Relaxed structures from a DFT study of La on Zr's site in ZrO2 (P42/nmc)

They can include metastable forms and reference structures, such as a clean host or a free molecule. Learned potentials proposed many of the starting structures, and made any amorphous part.

A periodic cell (LaO40Zr19, charge -1), relaxed in r2SCAN:
60
Lattice="3.6008 7.2017 -5.2272 3.6008 7.2017 5.2272 7.2017 -3.6008 -5.2272" pbc="T T T"
O 9.874 2.559 -8.12
O 8.152 4.555 -7.581
Zr 6.323 4.514 -6.507
Zr 9.887 4.505 -6.5
O 6.356 2.686 -5.515
O 9.853 2.711 -5.514
O 6.354 6.326 -5.484
O 9.846 6.313 -5.52
O 13.561 9.853 -5.491
O 8.121 0.897 -4.952
O 8.083 4.5 -4.951
O 8.1 8.127 -5.018
O 11.564 8.128 -4.952
O 4.652 4.501 -4.943
Zr 8.091 -0.931 -3.955
Zr 8.116 6.329 -3.954
Zr 4.475 2.711 -3.891
Zr 8.103 2.698 -3.92
Zr 4.471 6.298 -3.943
Zr 11.705 6.328 -3.901
Zr 8.133 9.898 -3.943
Zr 11.704 9.9 -3.924
O 6.303 -0.746 -2.906
O 6.3 2.679 -2.893
O 9.907 2.72 -2.893
O 9.905 6.146 -2.906
O 6.298 6.212 -2.909
O 6.309 9.988 -2.909
O 9.933 10.041 -2.892
O 2.676 2.695 -2.83
O 4.312 8.101 -2.509
O 8.295 8.101 -2.512
O 4.478 0.95 -2.361
O 11.656 8.045 -2.354
O 8.12 0.955 -2.328
O 4.489 4.443 -2.328
O 8.091 4.445 -2.329
O 8.119 11.761 -2.328
Zr 2.704 0.9 -1.309
Zr 6.291 0.918 -1.339
Zr 2.685 4.486 -1.282
Zr 6.297 4.483 -1.343
Zr 9.919 4.481 -1.339
La 6.304 8.101 -1.31
Zr 9.923 8.094 -1.274
Zr 6.313 11.718 -1.341
O 2.653 2.675 -0.257
O 6.253 2.747 -0.262
O 9.965 6.286 -0.292
O 6.307 6.109 -0.107
O 6.304 10.09 -0.107
O 0.905 0.872 0.212
O 4.352 4.497 0.285
O 8.245 4.471 0.275
O 4.417 8.105 0.293
O 8.19 8.095 0.292
Zr 4.53 6.285 1.337
Zr 8.103 6.27 1.326
O 6.33 6.303 2.399
O 4.53 8.054 2.868

A periodic cell (LaO40Zr19, charge +1), relaxed in r2SCAN:
60
Lattice="3.6008 7.2017 -5.2272 3.6008 7.2017 5.2272 7.2017 -3.6008 -5.2272" pbc="T T T"
O 9.968 2.9 -8.087
O 7.958 4.521 -7.725
Zr 6.198 4.491 -6.558
Zr 9.528 4.528 -6.496
O 6.369 2.682 -5.568
O 6.248 6.289 -5.511
O 9.785 6.352 -5.479
O 13.595 9.836 -5.501
O 9.802 2.733 -5.449
O 8.11 0.948 -5.06
O 8.015 8.135 -5.067
O 4.605 4.411 -5.042
O 8.014 4.53 -5.026
O 11.609 8.181 -5.043
O 4.568 8.084 -4.716
Zr 8.092 -0.797 -4.029
Zr 8.089 2.724 -3.954
Zr 4.52 6.158 -4.029
Zr 8.118 9.889 -3.988
Zr 4.493 2.671 -3.905
Zr 8.168 6.361 -3.949
Zr 11.781 6.474 -3.897
Zr 11.758 9.972 -3.946
O 9.92 9.982 -2.958
O 6.37 -1.129 -2.888
O 6.286 2.719 -2.902
O 9.856 2.684 -2.869
O 9.983 6.202 -2.908
O 6.289 6.271 -2.906
O 6.275 9.926 -2.915
O 2.724 2.628 -2.835
O 8.379 8.082 -2.609
O 11.791 8.143 -2.462
O 4.528 0.822 -2.402
O 8.033 0.889 -2.441
O 4.468 4.514 -2.426
O 8.102 4.517 -2.416
O 8.045 11.717 -2.414
Zr 6.294 4.52 -1.39
Zr 9.893 4.485 -1.355
Zr 10.027 8.102 -1.352
Zr 6.21 11.695 -1.371
Zr 2.714 0.886 -1.313
Zr 6.272 0.939 -1.314
Zr 2.744 4.549 -1.262
La 6.557 8.092 -1.307
O 4.336 8.099 -1.077
O 2.626 2.726 -0.303
O 6.226 2.751 -0.309
O 10.029 6.299 -0.331
O 6.347 6.098 -0.094
O 6.269 10.078 -0.11
O 4.38 4.506 0.211
O 8.265 4.474 0.176
O 8.288 8.076 0.28
O 4.459 8.113 0.396
Zr 8.102 6.24 1.311
Zr 4.513 6.19 1.391
O 6.3 6.311 2.391
O 4.511 8.007 2.912

A periodic cell (LaO40Zr19, charge +1), relaxed in r2SCAN:
60
Lattice="3.6008 7.2017 -5.2272 3.6008 7.2017 5.2272 7.2017 -3.6008 -5.2272" pbc="T T T"
O 9.731 2.556 -8.013
O 8.095 4.486 -7.549
Zr 6.251 4.371 -6.531
Zr 9.863 4.394 -6.503
O 6.317 2.585 -5.456
O 9.886 6.224 -5.482
O 6.311 6.297 -5.451
O 9.898 2.634 -5.42
O 13.471 9.783 -5.447
O 8.118 8.046 -5.084
O 8.122 0.82 -4.962
O 11.636 8.004 -4.953
O 4.593 4.431 -4.941
O 8.079 4.415 -4.945
Zr 8.049 -1.037 -3.954
Zr 4.586 2.575 -3.979
Zr 4.178 6.236 -3.964
Zr 8.401 6.233 -3.967
O 6.291 6.392 -3.966
Zr 8.086 2.585 -3.941
Zr 11.855 6.23 -3.87
Zr 8.045 9.772 -3.935
Zr 11.588 9.78 -3.89
O 6.267 9.885 -2.869
O 6.302 -0.875 -2.841
O 6.312 2.736 -2.799
O 2.845 2.768 -2.776
O 9.811 2.868 -2.836
O 10.056 6.128 -2.819
O 9.841 9.971 -2.81
O 8.286 7.959 -2.552
O 4.305 7.951 -2.541
O 4.515 0.882 -2.426
O 8.109 0.923 -2.347
O 11.681 8.001 -2.337
O 8.027 11.76 -2.309
O 4.638 4.871 -2.246
O 7.939 4.9 -2.245
Zr 6.299 0.813 -1.336
Zr 2.763 0.946 -1.345
Zr 2.751 4.477 -1.259
Zr 9.905 4.462 -1.324
La 6.288 7.943 -1.333
Zr 9.925 7.969 -1.28
Zr 6.26 11.6 -1.28
Zr 6.302 4.355 -1.14
O 2.666 2.63 -0.214
O 6.291 2.593 -0.172
O 9.901 6.229 -0.218
O 6.329 9.922 -0.116
O 6.279 6.072 0.027
O 0.805 0.823 0.149
O 4.416 4.387 0.31
O 8.166 4.368 0.301
O 4.424 8.039 0.296
O 8.181 7.997 0.26
Zr 4.511 6.244 1.392
Zr 8.064 6.178 1.375
O 6.315 6.232 2.555
O 4.602 8.063 2.847

A periodic cell (LaO96Zr47, charge -1), relaxed in r2SCAN:
144
Lattice="0 -7.2017 10.4544 7.2017 -10.8025 0 7.2017 10.8025 0" pbc="T T T"
O 0.928 0.898 0.199
O 4.474 0.902 0.199
O 4.504 -6.3 0.262
O 8.086 -6.297 0.273
O 4.51 -2.705 0.263
O 8.108 -2.702 0.29
O 11.701 -2.704 0.288
O 8.104 0.904 0.276
O 11.7 0.898 0.277
O 4.518 4.504 0.274
O 8.097 4.507 0.26
O 8.094 8.101 0.265
Zr 8.071 -8.119 1.283
Zr 4.502 -4.497 1.311
Zr 8.111 -4.505 1.328
Zr 11.701 -4.504 1.327
Zr 0.869 -0.889 1.282
Zr 4.534 -0.887 1.28
Zr 8.121 -0.904 1.313
Zr 11.69 -0.91 1.312
Zr 4.533 2.687 1.284
Zr 8.11 2.718 1.299
Zr 11.691 2.71 1.299
Zr 8.098 6.306 1.308
O 6.269 -7.986 2.319
O 9.903 -8.022 2.289
O 2.697 -4.485 2.326
O 6.301 -4.501 2.339
O 2.701 -0.976 2.284
O 6.333 -1.015 2.322
O 13.475 -1.018 2.325
O 9.9 2.697 2.342
O 6.332 2.82 2.321
O 6.304 6.302 2.335
O 9.906 -4.515 2.361
O 9.905 -0.897 2.371
O 7.902 -9.897 2.72
O 4.701 0.895 2.72
O 4.471 -6.26 2.877
O 8.102 -6.276 2.907
O 0.903 -2.722 2.899
O 4.502 -2.727 2.899
O 8.133 -2.743 2.904
O 11.678 -2.743 2.903
O 8.099 0.898 2.871
O 11.707 0.902 2.871
O 4.499 4.524 2.907
O 8.127 4.541 2.877
Zr 6.259 -9.907 3.933
Zr 2.7 -6.287 3.917
Zr 6.288 -6.301 3.915
Zr 9.9 -6.279 3.911
Zr 2.702 -2.721 3.9
Zr 6.308 -2.7 3.92
Zr 9.903 -2.718 3.942
Zr 13.502 -2.704 3.923
La 2.7 0.902 3.919
Zr 6.345 0.9 3.932
Zr 9.903 0.895 3.931
Zr 6.311 4.504 3.918
O 6.237 -11.696 4.945
O 6.236 -8.111 4.937
O 6.301 -4.501 4.947
O 13.505 -4.502 4.948
O 6.366 -0.891 4.943
O 6.37 2.692 4.937
O 9.901 2.714 4.933
O 2.698 -4.474 4.961
O 9.905 -4.531 4.99
O 9.907 -0.914 4.957
O 9.907 -7.92 5.132
O 2.696 -1.083 5.127
O 4.447 -9.902 5.5
O 8.005 -9.9 5.548
O 4.487 -6.286 5.483
O 7.983 -6.296 5.522
O 11.821 -6.298 5.525
O 0.784 -2.703 5.519
O 4.619 -2.704 5.514
O 8.117 -2.715 5.514
O 11.689 -2.715 5.512
O 4.598 0.899 5.547
O 8.159 0.896 5.5
O 8.117 4.514 5.481
Zr 4.501 -8.089 6.516
Zr 0.892 -4.499 6.523
Zr 4.515 -4.498 6.524
Zr 8.094 -4.508 6.539
Zr 11.707 -4.509 6.539
Zr 8.108 -0.907 6.531
Zr 11.703 -0.905 6.531
Zr 8.103 2.711 6.514
Zr 8.115 -11.72 6.567
Zr 8.119 -8.08 6.566
Zr 11.685 -8.085 6.568
Zr 4.486 -0.921 6.565
O 2.702 -8.095 7.545
O 2.703 -4.49 7.549
O 6.29 -11.712 7.579
O 9.903 -11.656 7.644
O 6.291 -8.09 7.568
O 9.901 -8.14 7.649
O 6.3 -4.498 7.58
O 9.9 -4.512 7.577
O 13.505 -4.502 7.579
O 6.312 -0.908 7.572
O 9.904 -0.912 7.57
O 6.316 2.709 7.569
O 8.112 -13.485 8.118
O 4.5 -9.902 8.105
O 8.093 -9.902 8.15
O 0.898 -6.298 8.072
O 4.503 -6.296 8.073
O 8.11 -6.315 8.121
O 11.693 -6.321 8.121
O 4.493 -2.683 8.117
O 8.101 -2.706 8.117
O 11.704 -2.707 8.118
O 4.511 0.903 8.148
O 8.105 0.899 8.105
Zr 2.702 -9.901 9.141
Zr 2.7 -6.299 9.12
Zr 6.285 -6.304 9.129
Zr 13.519 -6.306 9.126
Zr 9.904 -2.695 9.14
Zr 6.314 0.897 9.147
Zr 6.301 -13.496 9.153
Zr 6.291 -9.907 9.152
Zr 9.902 -9.911 9.174
Zr 9.901 -6.307 9.177
Zr 2.701 -2.694 9.17
Zr 6.302 -2.692 9.151
O 2.704 -8.103 10.145
O 6.309 -15.317 10.177
O 6.301 -11.7 10.186
O 9.905 -11.713 10.229
O 6.295 -8.091 10.18
O 9.904 -8.1 10.224
O 13.51 -8.095 10.18
O 2.701 -4.498 10.155
O 6.296 -4.509 10.178
O 9.9 -4.494 10.184
O 6.303 -0.898 10.179
O 9.9 -0.899 10.176

A periodic cell (LaO96Zr47, charge +1), relaxed in r2SCAN:
144
Lattice="0 -7.2017 10.4544 7.2017 -10.8025 0 7.2017 10.8025 0" pbc="T T T"
O 0.87 0.931 0.143
O 4.537 0.933 0.142
O 4.509 -2.694 0.246
O 8.09 8.106 0.243
O 4.485 -6.302 0.251
O 8.07 -6.289 0.276
O 8.105 -2.699 0.272
O 11.705 -2.702 0.275
O 8.112 0.902 0.276
O 11.693 0.902 0.279
O 4.531 4.515 0.275
O 8.127 4.504 0.255
Zr 0.582 -0.876 1.239
Zr 4.822 -0.873 1.24
O 2.702 -0.795 1.188
Zr 8.067 -8.108 1.254
Zr 4.467 -4.525 1.255
Zr 8.192 -0.909 1.277
Zr 11.614 -0.909 1.277
Zr 4.546 2.696 1.258
Zr 8.114 2.704 1.318
Zr 11.701 2.703 1.32
Zr 8.141 6.281 1.261
Zr 8.077 -4.485 1.36
Zr 11.733 -4.486 1.36
O 6.297 -7.987 2.339
O 9.903 -7.965 2.293
O 9.906 -4.523 2.346
O 6.198 -4.304 2.334
O 6.317 2.819 2.335
O 6.407 6.494 2.335
O 2.707 -4.347 2.365
O 6.486 -0.959 2.388
O 13.323 -0.962 2.388
O 9.904 -0.881 2.402
O 9.906 2.783 2.364
O 7.913 -9.968 2.685
O 4.697 0.843 2.686
O 4.48 -6.217 2.865
O 8.057 -6.173 2.909
O 8.14 -2.779 2.91
O 11.668 -2.777 2.912
O 1.023 -2.281 2.928
O 4.382 -2.268 2.933
O 8.13 0.993 2.889
O 11.68 0.992 2.891
O 4.551 4.621 2.908
O 8.131 4.591 2.87
Zr 6.259 -9.904 3.939
Zr 2.706 -6.346 3.922
Zr 6.272 -6.315 3.949
Zr 9.906 -6.256 3.873
Zr 6.283 -2.681 3.921
Zr 9.903 -2.732 3.946
Zr 13.525 -2.682 3.919
La 2.705 0.921 3.891
Zr 6.352 0.901 3.94
Zr 6.337 4.492 3.95
Zr 2.704 -2.78 4.023
Zr 9.904 0.888 3.97
O 6.267 -4.494 4.949
O 6.281 -11.689 4.977
O 6.248 -8.113 4.959
O 2.702 -4.539 5.004
O 9.902 -4.524 5.006
O 13.541 -4.492 4.951
O 6.328 -0.884 4.978
O 9.898 -0.927 4.983
O 6.353 2.693 4.955
O 9.904 2.7 5.003
O 9.907 -7.925 5.087
O 2.702 -1.03 5.116
O 4.463 -9.915 5.509
O 8.02 -9.887 5.525
O 4.5 -6.321 5.479
O 7.987 -6.291 5.514
O 11.82 -6.287 5.515
O 0.849 -2.729 5.498
O 4.56 -2.728 5.499
O 8.072 -2.713 5.499
O 11.733 -2.711 5.498
O 4.587 0.915 5.527
O 8.14 0.892 5.507
O 8.106 4.482 5.481
Zr 8.125 -11.712 6.535
Zr 0.882 -4.528 6.523
Zr 4.531 -4.53 6.52
Zr 8.102 -4.507 6.528
Zr 11.714 -4.504 6.529
Zr 4.488 -0.906 6.537
Zr 8.093 -0.917 6.534
Zr 11.723 -0.919 6.538
Zr 4.505 -8.112 6.553
Zr 8.118 -8.078 6.556
Zr 11.691 -8.075 6.558
Zr 8.11 2.693 6.553
O 6.312 -11.705 7.59
O 9.906 -11.67 7.641
O 6.299 -8.088 7.589
O 9.905 -8.129 7.631
O 2.707 -4.527 7.572
O 6.312 -4.509 7.586
O 9.907 -4.48 7.591
O 13.501 -4.509 7.587
O 6.3 -0.898 7.591
O 9.908 -0.866 7.593
O 6.315 2.717 7.587
O 2.705 -8.105 7.66
O 0.899 -6.281 8.048
O 4.513 -6.282 8.047
O 8.12 -13.506 8.107
O 4.513 -9.911 8.1
O 8.103 -9.906 8.123
O 8.125 -6.301 8.111
O 11.689 -6.305 8.111
O 4.493 -2.698 8.109
O 8.104 -2.683 8.104
O 11.708 -2.686 8.104
O 4.508 0.898 8.126
O 8.102 0.888 8.098
Zr 6.317 -13.494 9.143
Zr 2.709 -10.004 9.1
Zr 6.311 -9.938 9.135
Zr 6.299 -6.267 9.113
Zr 13.517 -6.271 9.111
Zr 2.705 -6.159 9.061
Zr 9.906 -2.753 9.129
Zr 6.295 -2.688 9.142
Zr 6.306 0.861 9.134
Zr 9.907 -9.926 9.151
Zr 9.908 -6.304 9.157
Zr 2.707 -2.644 9.17
O 6.272 -15.296 10.184
O 6.295 -11.711 10.193
O 9.901 -11.699 10.233
O 2.703 -8.059 10.166
O 6.337 -8.095 10.196
O 9.906 -8.105 10.218
O 13.472 -8.095 10.194
O 2.701 -4.464 10.177
O 6.334 -4.488 10.182
O 9.904 -4.512 10.201
O 6.315 -0.911 10.194
O 9.905 -0.926 10.19

A periodic cell (LaO40Zr19, charge +1), relaxed in HSE06:
60
Lattice="3.6008 7.2017 -5.2272 3.6008 7.2017 5.2272 7.2017 -3.6008 -5.2272" pbc="T T T"
O 9.727 2.542 -8.032
O 8.093 4.489 -7.537
Zr 6.249 4.369 -6.529
Zr 9.856 4.393 -6.502
O 6.314 2.582 -5.472
O 9.872 6.219 -5.495
O 13.484 9.779 -5.46
O 9.885 2.634 -5.439
O 6.307 6.302 -5.425
O 8.128 8.049 -5.08
O 8.119 0.815 -4.947
O 4.598 4.427 -4.926
O 8.078 4.411 -4.933
O 11.625 8.006 -4.937
Zr 8.047 -1.039 -3.957
Zr 4.589 2.574 -3.982
Zr 4.177 6.236 -3.963
Zr 8.404 6.232 -3.967
O 6.292 6.396 -3.991
Zr 8.089 2.583 -3.945
Zr 11.859 6.232 -3.865
Zr 8.043 9.77 -3.942
Zr 11.583 9.783 -3.891
O 6.303 -0.869 -2.856
O 9.813 2.878 -2.851
O 6.267 9.882 -2.881
O 6.312 2.733 -2.816
O 2.847 2.765 -2.785
O 10.059 6.117 -2.833
O 9.837 9.989 -2.827
O 4.298 7.944 -2.527
O 8.292 7.954 -2.544
O 4.516 0.885 -2.417
O 8.112 0.928 -2.329
O 11.675 7.998 -2.32
O 8.026 11.773 -2.292
O 4.637 4.87 -2.232
O 7.943 4.894 -2.235
Zr 6.296 0.809 -1.335
Zr 2.769 0.943 -1.346
Zr 2.749 4.477 -1.258
Zr 9.914 4.463 -1.324
La 6.288 7.967 -1.33
Zr 9.925 7.967 -1.276
Zr 6.26 11.602 -1.278
Zr 6.305 4.356 -1.146
O 2.668 2.623 -0.227
O 6.292 2.599 -0.187
O 9.909 6.23 -0.234
O 6.322 9.93 -0.119
O 6.281 6.068 0.017
O 0.794 0.826 0.159
O 4.405 4.389 0.323
O 8.175 4.367 0.312
O 4.433 8.037 0.308
O 8.175 7.994 0.27
Zr 4.518 6.242 1.397
Zr 8.065 6.174 1.377
O 6.317 6.232 2.543
O 4.612 8.065 2.856

A periodic cell (LaO40Zr19, charge -1), relaxed in HSE06:
60
Lattice="3.6008 7.2017 -5.2272 3.6008 7.2017 5.2272 7.2017 -3.6008 -5.2272" pbc="T T T"
O 9.874 2.553 -8.137
O 8.152 4.555 -7.567
Zr 6.323 4.517 -6.51
Zr 9.883 4.503 -6.5
O 6.36 2.69 -5.531
O 9.85 2.708 -5.531
O 6.357 6.325 -5.5
O 9.846 6.313 -5.533
O 13.56 9.853 -5.504
O 8.098 8.129 -5.002
O 8.123 0.897 -4.938
O 4.657 4.503 -4.927
O 8.082 4.501 -4.939
O 11.559 8.128 -4.934
Zr 8.087 -0.932 -3.958
Zr 8.117 6.328 -3.957
Zr 4.473 2.713 -3.888
Zr 8.104 2.7 -3.92
Zr 4.474 6.299 -3.942
Zr 11.705 6.326 -3.9
Zr 8.134 9.902 -3.941
Zr 11.704 9.901 -3.923
O 6.299 -0.743 -2.921
O 6.3 2.678 -2.906
O 9.908 2.722 -2.906
O 9.906 6.143 -2.92
O 6.3 6.21 -2.925
O 6.306 9.99 -2.925
O 9.934 10.047 -2.909
O 2.676 2.694 -2.843
O 4.295 8.101 -2.503
O 8.311 8.099 -2.505
O 4.478 0.952 -2.345
O 8.116 0.958 -2.313
O 4.491 4.443 -2.313
O 8.095 4.441 -2.312
O 11.658 8.045 -2.339
O 8.118 11.76 -2.313
Zr 2.701 0.897 -1.311
Zr 6.29 0.916 -1.338
Zr 2.685 4.484 -1.282
Zr 6.3 4.479 -1.344
Zr 9.92 4.48 -1.336
La 6.302 8.097 -1.309
Zr 9.927 8.096 -1.273
Zr 6.311 11.723 -1.344
O 2.651 2.673 -0.272
O 6.252 2.745 -0.277
O 9.963 6.287 -0.306
O 6.304 6.093 -0.115
O 6.304 10.107 -0.115
O 0.908 0.871 0.227
O 4.349 4.496 0.3
O 8.251 4.47 0.293
O 4.413 8.103 0.307
O 8.193 8.098 0.306
Zr 4.533 6.284 1.34
Zr 8.102 6.271 1.324
O 6.331 6.306 2.383
O 4.528 8.05 2.882

A periodic cell (LaO40Zr19, net moment 1 μB), relaxed in HSE06:
60
Lattice="3.6008 7.2017 -5.2272 3.6008 7.2017 5.2272 7.2017 -3.6008 -5.2272" pbc="T T T"
O 9.872 2.534 -8.138
O 8.164 4.529 -7.591
Zr 6.354 4.488 -6.575
Zr 9.891 4.523 -6.492
O 6.344 2.704 -5.518
O 9.897 2.726 -5.527
O 6.223 6.245 -5.473
O 9.842 6.318 -5.496
O 13.569 9.869 -5.51
O 8.121 0.916 -4.965
O 8.088 4.51 -4.973
O 8.008 8.079 -4.988
O 11.617 8.087 -4.974
O 4.573 4.454 -4.924
Zr 8.085 -0.895 -3.961
Zr 8.12 9.881 -3.963
Zr 8.095 2.718 -3.949
Zr 8.091 6.305 -3.927
Zr 11.656 6.334 -3.853
Zr 4.453 6.379 -3.911
Zr 11.707 9.862 -3.936
Zr 4.498 2.617 -3.792
O 6.293 -0.774 -2.895
O 6.331 2.679 -2.883
O 9.891 2.702 -2.918
O 9.896 6.148 -2.89
O 6.276 6.235 -2.894
O 6.303 9.996 -2.924
O 9.934 10.036 -2.915
O 2.648 2.641 -2.848
O 4.309 8.082 -2.504
O 8.312 8.103 -2.497
O 8.095 0.929 -2.362
O 11.654 8.048 -2.353
O 4.488 0.974 -2.315
O 4.496 4.402 -2.309
O 8.083 4.469 -2.337
O 8.136 11.791 -2.348
Zr 6.297 11.806 -1.452
Zr 2.676 0.875 -1.288
Zr 6.302 0.891 -1.331
Zr 2.702 4.491 -1.286
Zr 6.29 4.467 -1.318
Zr 9.901 4.493 -1.335
La 6.325 8.131 -1.296
Zr 9.927 8.107 -1.263
O 2.649 2.681 -0.278
O 6.238 2.697 -0.266
O 9.949 6.285 -0.286
O 6.293 6.111 -0.112
O 6.583 10.237 -0.131
O 0.908 0.904 0.229
O 8.21 4.444 0.265
O 4.371 4.488 0.291
O 8.2 8.065 0.321
O 4.471 8.159 0.301
Zr 8.115 6.233 1.307
Zr 4.56 6.291 1.326
O 6.362 6.321 2.393
O 4.502 8.011 2.888

A periodic cell (LaO40Zr19, charge +1), relaxed in DD-RSH-CAM:
60
Lattice="3.6008 7.2017 -5.2272 3.6008 7.2017 5.2272 7.2017 -3.6008 -5.2272" pbc="T T T"
O 9.724 2.534 -8.047
O 8.092 4.493 -7.524
Zr 6.247 4.366 -6.53
Zr 9.851 4.39 -6.5
O 6.309 2.583 -5.487
O 9.878 2.632 -5.454
O 9.858 6.217 -5.507
O 13.494 9.779 -5.469
O 6.309 6.301 -5.428
O 8.13 8.052 -5.07
O 8.116 0.814 -4.931
O 4.598 4.428 -4.917
O 8.082 4.408 -4.922
O 11.618 8.008 -4.92
Zr 8.042 -1.039 -3.958
Zr 4.59 2.578 -3.981
Zr 4.176 6.237 -3.964
Zr 8.406 6.231 -3.969
O 6.293 6.39 -4.006
Zr 8.092 2.584 -3.944
Zr 11.862 6.232 -3.859
Zr 8.042 9.771 -3.945
Zr 11.581 9.784 -3.892
O 6.301 -0.863 -2.871
O 9.82 2.875 -2.862
O 6.266 9.879 -2.893
O 6.313 2.73 -2.833
O 2.845 2.758 -2.794
O 10.062 6.112 -2.846
O 9.836 9.999 -2.842
O 4.292 7.94 -2.515
O 8.295 7.951 -2.535
O 4.517 0.89 -2.403
O 8.112 0.933 -2.31
O 11.673 7.995 -2.303
O 8.027 11.777 -2.28
O 4.634 4.857 -2.226
O 7.949 4.883 -2.229
Zr 6.294 0.809 -1.335
Zr 2.772 0.944 -1.346
Zr 2.747 4.478 -1.259
Zr 9.924 4.464 -1.329
La 6.287 7.981 -1.323
Zr 9.925 7.964 -1.273
Zr 6.26 11.608 -1.277
Zr 6.308 4.358 -1.148
O 9.916 6.228 -0.25
O 2.672 2.623 -0.241
O 6.292 2.602 -0.202
O 6.318 9.939 -0.126
O 6.282 6.064 0.004
O 0.79 0.827 0.172
O 4.402 4.389 0.335
O 8.175 4.366 0.324
O 4.439 8.038 0.322
O 8.173 7.994 0.283
Zr 4.524 6.24 1.397
Zr 8.061 6.172 1.377
O 6.318 6.235 2.53
O 4.614 8.066 2.871

A periodic cell (LaO40Zr19, charge -1), relaxed in DD-RSH-CAM:
60
Lattice="3.6008 7.2017 -5.2272 3.6008 7.2017 5.2272 7.2017 -3.6008 -5.2272" pbc="T T T"
O 9.873 2.543 -8.152
O 8.151 4.558 -7.552
Zr 6.323 4.515 -6.506
Zr 9.88 4.503 -6.497
O 6.363 2.69 -5.544
O 9.845 2.707 -5.543
O 6.362 6.325 -5.512
O 9.845 6.314 -5.547
O 13.563 9.853 -5.52
O 8.095 8.129 -4.99
O 8.122 0.896 -4.925
O 4.664 4.505 -4.911
O 8.085 4.503 -4.925
O 11.549 8.13 -4.92
Zr 8.085 -0.934 -3.961
Zr 8.123 6.333 -3.961
Zr 4.472 2.717 -3.885
Zr 8.104 2.699 -3.921
Zr 4.471 6.298 -3.943
Zr 11.704 6.33 -3.901
Zr 8.134 9.9 -3.944
Zr 11.703 9.9 -3.923
O 6.299 -0.736 -2.937
O 2.674 2.691 -2.855
O 6.3 2.679 -2.919
O 9.909 2.72 -2.918
O 9.909 6.135 -2.936
O 6.302 6.216 -2.935
O 6.305 9.985 -2.935
O 9.934 10.057 -2.924
O 4.288 8.1 -2.492
O 8.318 8.1 -2.492
O 4.478 0.957 -2.333
O 8.114 0.962 -2.3
O 4.488 4.441 -2.3
O 8.095 4.437 -2.3
O 11.658 8.041 -2.324
O 8.119 11.762 -2.3
Zr 2.704 0.899 -1.308
Zr 6.288 0.917 -1.338
Zr 2.684 4.483 -1.279
Zr 6.298 4.474 -1.347
Zr 9.921 4.48 -1.339
La 6.303 8.103 -1.311
Zr 9.929 8.097 -1.27
Zr 6.309 11.724 -1.346
O 2.645 2.674 -0.285
O 6.249 2.746 -0.292
O 9.966 6.285 -0.319
O 6.306 6.087 -0.126
O 6.304 10.114 -0.125
O 0.911 0.869 0.238
O 4.342 4.494 0.317
O 8.26 4.47 0.308
O 4.42 8.101 0.317
O 8.187 8.098 0.317
Zr 4.533 6.28 1.342
Zr 8.104 6.269 1.327
O 6.331 6.309 2.372
O 4.53 8.045 2.894

A periodic cell (LaO40Zr19, net moment 1 μB), relaxed in DD-RSH-CAM:
60
Lattice="3.6008 7.2017 -5.2272 3.6008 7.2017 5.2272 7.2017 -3.6008 -5.2272" pbc="T T T"
O 9.871 2.505 -8.155
O 8.182 4.537 -7.591
Zr 6.372 4.511 -6.57
Zr 9.881 4.539 -6.476
O 6.438 2.697 -5.577
O 9.867 2.739 -5.548
O 6.291 6.292 -5.483
O 9.833 6.336 -5.5
O 13.652 9.826 -5.514
O 8.123 0.906 -4.966
O 8.09 4.531 -4.964
O 8.015 8.108 -4.975
O 11.623 8.081 -4.988
O 4.794 4.471 -4.825
Zr 8.078 -0.873 -3.96
Zr 8.069 2.729 -3.966
Zr 8.125 9.888 -3.965
Zr 8.054 6.327 -3.939
Zr 11.596 6.336 -3.856
Zr 4.436 6.433 -3.917
Zr 11.7 9.839 -3.927
Zr 4.437 2.61 -3.774
O 6.278 -0.757 -2.909
O 2.589 2.605 -2.881
O 6.319 2.677 -2.915
O 9.867 2.683 -2.931
O 9.871 6.11 -2.898
O 6.251 6.221 -2.901
O 6.303 10.006 -2.927
O 9.929 10.079 -2.949
O 4.296 8.085 -2.493
O 8.316 8.102 -2.489
O 8.074 0.911 -2.374
O 11.624 8.046 -2.364
O 4.474 1.014 -2.292
O 4.459 4.331 -2.262
O 8.064 4.448 -2.327
O 8.142 11.832 -2.285
Zr 6.271 11.78 -1.473
Zr 6.288 0.903 -1.352
Zr 2.668 0.891 -1.291
Zr 2.676 4.506 -1.264
Zr 6.268 4.456 -1.345
Zr 9.882 4.466 -1.343
La 6.329 8.135 -1.28
Zr 9.919 8.096 -1.244
O 2.634 2.689 -0.292
O 6.236 2.705 -0.283
O 9.95 6.27 -0.298
O 6.696 10.27 -0.164
O 6.301 6.084 -0.118
O 0.917 0.922 0.237
O 8.265 4.407 0.272
O 4.333 4.5 0.334
O 8.212 8.058 0.339
O 4.464 8.161 0.313
Zr 8.122 6.198 1.288
Zr 4.562 6.291 1.362
O 6.381 6.326 2.379
O 4.485 7.958 2.906
